Relaxed structures: Cs2CoF6

In Cs2CoF6, one Co atom in 4 was replaced by Al or Ni. All runs used one cell of 36 atoms, in which the atoms and the lattice relaxed.

Cs2CoF6 (Fm-3m), spin-polarized, relaxed in r2SCAN (VASP):
{"group": "Fm-3m", "cell": {"a": 8.911}, "sites": [["Co", "4a", 0, 0, 0], ["Cs", "8c", 0.25, 0.25, 0.25], ["F", "24e", 0, 0, 0.2081]]}

Cs2CoF6 (Fm-3m), spin-polarized, relaxed in PBEsol (GPAW) (doubtful):
{"group": "Fm-3m", "cell": {"a": 8.813}, "sites": [["Co", "4a", 0, 0, 0], ["Cs", "8c", 0.25, 0.25, 0.25], ["F", "24e", 0, 0, 0.2044]]}

Al substituting for Co in Cs2CoF6 (Fm-3m), 1 in 4, spin-polarized, relaxed in PBEsol (GPAW):
{"group": "Pm-3m", "cell": {"a": 8.838}, "sites": [["Al", "1a", 0, 0, 0], ["Co", "3c", 0, 0.5, 0.5], ["Cs", "8g", 0.2408, 0.2408, 0.2408], ["F", "6e", 0, 0, 0.2077], ["F", "6f", 0.202, 0.5, 0.5], ["F", "12h", 0, 0.2974, 0.5]]}

Ni substituting for Co in Cs2CoF6 (Fm-3m), 1 in 4, spin-polarized, relaxed in r2SCAN (VASP):
{"group": "Pm-3m", "cell": {"a": 8.9}, "sites": [["Co", "3c", 0, 0.5, 0.5], ["Cs", "8g", 0.2495, 0.2495, 0.2495], ["F", "6e", 0, 0, 0.201], ["F", "6f", 0.2081, 0.5, 0.5], ["F", "12h", 0, 0.2916, 0.5], ["Ni", "1a", 0, 0, 0]]}

Ni substituting for Co in Cs2CoF6 (Fm-3m), 1 in 4, spin-polarized, relaxed in PBEsol (GPAW) (doubtful):
{"group": "Pm-3m", "cell": {"a": 8.818}, "sites": [["Co", "3c", 0, 0.5, 0.5], ["Cs", "8g", 0.2502, 0.2502, 0.2502], ["F", "6e", 0, 0, 0.2033], ["F", "6f", 0.2043, 0.5, 0.5], ["F", "12h", 0, 0.2957, 0.5], ["Ni", "1a", 0, 0, 0]]}
